Orthorhombic Li9SbAs2 from first principles

This crystal was derived from Li3Sb (Fm-3m) by replacing 66.7% of the Sb by As in an ordered pattern.

How was it computed?
We optimised the atoms and lattice with plane-wave r2SCAN in our DFT code, keeping the symmetry. We then ran G0W0@HSE06 (VASP) on the result. For comparison we relaxed it with PBEsol (our DFT code).

Computing times, on virtual CPUs of a shared Intel Xeon server
Method | k-points | One run
r2SCAN (our DFT code) | 5×5×5 | 1.8 min on 1 CPU
PBEsol (our DFT code) | 5×5×5 | 38 s on 1 CPU
DD-RSH-CAM (VASP) | 3×3×3 | not given
G0W0@HSE06 (VASP) | 2×2×2 | not given
evGW@r2SCAN (VASP) | 3×3×3 | not given
RPA@r2SCAN (VASP) | n/a | not given
One run is the wall time to compute the 12-atom cell from scratch, at fixed geometry with those k-points, plus any analysis of its bands, orbitals and charges, which differs between methods. One run of DD-RSH-CAM (VASP) leaves out the run for its permittivity. The RPA's time for a cell covers about twenty starts of its program, on the primitive cell and several k-meshes, which count as one run.

The G0W0@HSE06 gap is rough, as its basis and k-mesh aren't fully converged. Spin-orbit coupling is left out of the properties listed below, though the crystal holds Sb.

Where are the atoms?
data_Li9SbAs2
_symmetry_space_group_name_H-M 'Immm'
_symmetry_Int_Tables_number 71
_cell_length_a 4.439
_cell_length_b 6.251
_cell_length_c 13.299
_cell_angle_alpha 90
_cell_angle_beta 90
_cell_angle_gamma 90
loop_
_atom_site_label
_atom_site_fract_x
_atom_site_fract_y
_atom_site_fract_z
Li1 0.5 0 0.1565
Li2 0 0.5 0
Li3 0 0.2594 0.1741
Li4 0 0.2296 0.5
As1 0 0 0.3331
Sb1 0 0 0

What does the calculation predict?
Property | r2SCAN | G0W0@HSE06 | PBEsol
Band gap (eV) | 1.37 | 1.66 | 0.93
Formation energy (eV/atom) | −0.765 | n/a | −0.679
Volume per atom (Å³) | 15.37 | n/a | 15.07
Mean static permittivity | 23.2 | n/a | n/a
Bulk modulus (GPa) | n/a | n/a | 37
Harmonic-mean hole mass (m_e) | 0.34 | n/a | 0.32

In r2SCAN the valence edge is mainly As p and Sb p. evGW@r2SCAN tends to overestimate gaps. The self-consistent evGW@r2SCAN in the program VASP gives a band gap of 1.81 eV. The cohesive energies that follow leave out zero-point motion and spin-orbit coupling. Auxiliary-field quantum Monte Carlo (AFQMC, in our DFT code with VASP) gives a cohesive energy of 2.74 ± 0.05 eV/atom at the r2SCAN geometry, while PBEsol gives 2.77, r2SCAN gives 2.64, Hartree-Fock gives 1.57 and the RPA on Hartree-Fock's orbitals gives 2.42.

What is known of its stability?
At 0 K, r2SCAN finds no imaginary vibration at the zone centre. Its r2SCAN energy of mixing from Li3Sb and Li3As in the Fm-3m structure is +9 meV/atom. The RPA's numerical error is about 5 meV per atom in a crystal with a clear gap and 15 in one without, or at times three times that, so it doesn't resolve smaller differences. In RPA@r2SCAN (VASP), at the r2SCAN geometry, this crystal's formation energy from the elements is −0.769 eV/atom, and its energy of mixing from Li3Sb and Li3As in the Fm-3m structure is 6.5 meV/atom.